Sn2PbSi (P-6m2)

Sn2PbSi was modelled from Sn2GeSi (P-6m2; itself made from Ge by substitution) by replacing Ge by Pb.

Structure relaxed by r2SCAN in our DFT code. Relaxed separately: PBEsol (our DFT code), the machine-learned potential SevenNet-l3i5 and PBEsol+D3(BJ) (GPAW).

Computing times, on virtual CPUs of a shared AMD EPYC server
Method | k-points | One run
r2SCAN (our DFT code) | 11×11×3 | 93 s on 1 CPU
PBEsol (our DFT code) | 11×11×3 | 59 s on 1 CPU
PBEsol+D3(BJ) (GPAW) | 11×11×3 | not given
TM (VASP) | 11×11×3 | not given
r2SCAN+SOC (our DFT code) | 11×11×3 | 2 min on 2 CPUs
HSE06 (our DFT code) | 9×9×3 | 89 s on 8 CPUs
HSE12s (our DFT code) | 9×9×3 | 93 s on 8 CPUs
SevenNet-l3i5 | n/a | under 1 s on 1 CPU
One run is the wall time to compute the 8-atom cell from scratch, at fixed geometry with those k-points, plus any analysis of its bands, orbitals and charges, which differs between methods.

The density of states is a broadened average over interpolated bands, and can be 20% or more from the value at the Fermi level itself.

data_Sn2PbSi
_symmetry_space_group_name_H-M 'P-6m2'
_symmetry_Int_Tables_number 187
_cell_length_a 4.483
_cell_length_b 4.483
_cell_length_c 14.927
_cell_angle_alpha 90
_cell_angle_beta 90
_cell_angle_gamma 120
loop_
_atom_site_label
_atom_site_fract_x
_atom_site_fract_y
_atom_site_fract_z
Si1 0.6667 0.3333 0.4198
Pb1 0 0 0.1728
Sn1 0 0 0.3674
Sn2 0.3333 0.6667 0.0946

Formation energy (eV/atom): r2SCAN gives 0.207, PBEsol gives 0.227, SevenNet-l3i5 gives 0.170, PBEsol+D3(BJ) gives 0.241
Volume per atom (Å³): r2SCAN gives 32.48, PBEsol gives 32.02, SevenNet-l3i5 gives 33.73, PBEsol+D3(BJ) gives 30.80
Bulk modulus (GPa): PBEsol gives 44, SevenNet-l3i5 gives 37
Density of states at E_F (states/eV per atom): r2SCAN gives 0.16, PBEsol gives 0.23, PBEsol+D3(BJ) gives 0.21
Shear modulus (GPa): PBEsol gives 18, SevenNet-l3i5 gives 9
Debye temperature from elasticity (K): PBEsol gives 179, SevenNet-l3i5 gives 133
Highest phonon at Γ (cm⁻¹): r2SCAN gives 407, PBEsol gives 402, SevenNet-l3i5 gives 389

It has no band gap in r2SCAN. It has none in HSE06 or HSE12s either.

At 0 K, r2SCAN finds no imaginary vibration at the zone centre, though SevenNet-l3i5 finds a vibration that is very soft or unstable. In r2SCAN it is unstable against its elements.